Relaxed structures: CdZnTe2

In CdZnTe2, every Te atom was replaced by S or Se. Each began in the structure of CdZnTe2, and the atoms and the lattice relaxed within its symmetry.

CdZnTe2 (P3m1), relaxed in PBEsol (VASP):
{"group": "P3m1", "cell": {"a": 4.422, "c": 14.658}, "sites": [["Cd", "1b", "1/3", "2/3", 0.5098], ["Cd", "1c", "2/3", "1/3", 0.2456], ["Te", "1b", "1/3", "2/3", 0.1719], ["Te", "1b", "1/3", "2/3", 0.7009], ["Te", "1c", "2/3", "1/3", 0.436], ["Te", "1c", "2/3", "1/3", 0.9368], ["Zn", "1b", "1/3", "2/3", 0.9924], ["Zn", "1c", "2/3", "1/3", 0.7566]]}
